Relaxed structures: Ti3Cu2O

One point defect at a time was put into Ti3Cu2O: Ti vacancy; Cu vacancy; O interstitial. The perfect cell has 24 atoms. Its lattice was held, and the atoms relaxed.

A neutral Ti vacancy in Ti3Cu2O (P4132), 24-atom cell, relaxed in r2SCAN:
23
Lattice="6.6902 0 0 0 6.6902 0 0 0 6.6902" pbc="T T T"
Ti 5.869 4.731 0.25
Cu 0.476 0.448 0.425
Ti 1.338 2.979 0.919
O 4.181 5.882 0.864
Cu 5.478 2.201 1.142
Ti 2.919 0.725 1.576
Ti 3.641 4.275 2.002
Cu 1.197 5.442 2.121
Ti 5.444 6.593 2.397
O 2.599 2.543 2.476
Cu 6.155 3.881 2.845
Ti 4.181 1.966 3.639
Cu 2.885 6.16 3.873
Ti 1.888 3.541 4.105
O 5.763 0.804 4.216
Cu 4.563 4.54 4.566
Ti 0.335 5.937 4.651
Ti 6.474 2.432 5.214
Cu 2.207 1.173 5.554
O 0.836 4.154 5.827
Ti 4.721 0.329 5.948
Cu 3.8 2.893 6.212
Ti 2.493 5.267 6.403

A neutral Ti vacancy in Ti3Cu2O (P4132), 24-atom cell, relaxed in PBEsol:
23
Lattice="6.6433 0 0 0 6.6433 0 0 0 6.6433" pbc="T T T"
Ti 5.819 4.697 0.246
Cu 0.465 0.442 0.421
Ti 1.325 2.968 0.909
O 4.152 5.842 0.86
Cu 5.434 2.177 1.143
Ti 2.906 0.73 1.551
Ti 3.617 4.235 1.984
Cu 1.195 5.403 2.102
Ti 5.398 6.533 2.391
O 2.573 2.519 2.461
Cu 6.124 3.847 2.83
Ti 4.152 1.955 3.615
Cu 2.871 6.126 3.838
Ti 1.889 3.519 4.086
O 5.731 0.8 4.18
Cu 4.537 4.514 4.536
Ti 0.336 5.891 4.629
Ti 6.415 2.425 5.18
Cu 2.18 1.169 5.508
O 0.83 4.127 5.788
Ti 4.687 0.323 5.896
Cu 3.767 2.875 6.175
Ti 2.485 5.228 6.357

A neutral Cu vacancy in Ti3Cu2O (P4132), 24-atom cell, relaxed in r2SCAN:
{"group": "R3", "cell": {"a": 9.461, "c": 11.588}, "sites": [["Cu", "3a", 0, 0, 0.6788], ["Cu", "9b", 0.0537, 0.5987, 0.7742], ["Cu", "9b", 0.1157, 0.7371, 0.3101], ["O", "3a", 0, 0, 0.3707], ["O", "9b", 0.0009, 0.2451, 0.8812], ["Ti", "9b", 0.0152, 0.4254, 0.3755], ["Ti", "9b", 0.0395, 0.1885, 0.4868], ["Ti", "9b", 0.164, 0.6715, 0.5384], ["Ti", "9b", 0.1899, 0.469, 0.9274]]}

A neutral Cu vacancy in Ti3Cu2O (P4132), 24-atom cell, relaxed in PBEsol:
{"group": "R3", "cell": {"a": 9.395, "c": 11.506}, "sites": [["Cu", "3a", 0, 0, 0.6795], ["Cu", "9b", 0.0532, 0.5968, 0.7732], ["Cu", "9b", 0.1173, 0.7384, 0.3098], ["O", "3a", 0, 0, 0.3722], ["O", "9b", 0.0002, 0.2466, 0.8796], ["Ti", "9b", 0.0122, 0.4234, 0.3755], ["Ti", "9b", 0.0462, 0.1911, 0.4862], ["Ti", "9b", 0.1641, 0.6695, 0.5394], ["Ti", "9b", 0.1925, 0.4697, 0.929]]}

A neutral O interstitial in Ti3Cu2O (P4132), 24-atom cell, relaxed in r2SCAN:
{"group": "R3", "cell": {"a": 9.461, "c": 11.588}, "sites": [["Cu", "3a", 0, 0, 0.3359], ["Cu", "3a", 0, 0, 0.9113], ["Cu", "9b", 0.0458, 0.5953, 0.0335], ["Cu", "9b", 0.1196, 0.7411, 0.5681], ["O", "3a", 0, 0, 0.0718], ["O", "3a", 0, 0, 0.6357], ["O", "9b", 0.0803, 0.4114, 0.7978], ["Ti", "9b", 0.0083, 0.8257, 0.1457], ["Ti", "9b", 0.0641, 0.1994, 0.7434], ["Ti", "9b", 0.0905, 0.3461, 0.9674], ["Ti", "9b", 0.189, 0.0501, 0.5235]]}

A neutral O interstitial in Ti3Cu2O (P4132), 24-atom cell, relaxed in PBEsol:
{"group": "R3", "cell": {"a": 9.395, "c": 11.506}, "sites": [["Cu", "3a", 0, 0, 0.335], ["Cu", "3a", 0, 0, 0.9115], ["Cu", "9b", 0.0454, 0.594, 0.0336], ["Cu", "9b", 0.1202, 0.7421, 0.5688], ["O", "3a", 0, 0, 0.0718], ["O", "3a", 0, 0, 0.635], ["O", "9b", 0.0806, 0.4123, 0.7983], ["Ti", "9b", 0.007, 0.825, 0.1455], ["Ti", "9b", 0.0623, 0.1985, 0.7433], ["Ti", "9b", 0.0895, 0.344, 0.9672], ["Ti", "9b", 0.1895, 0.0506, 0.5233]]}
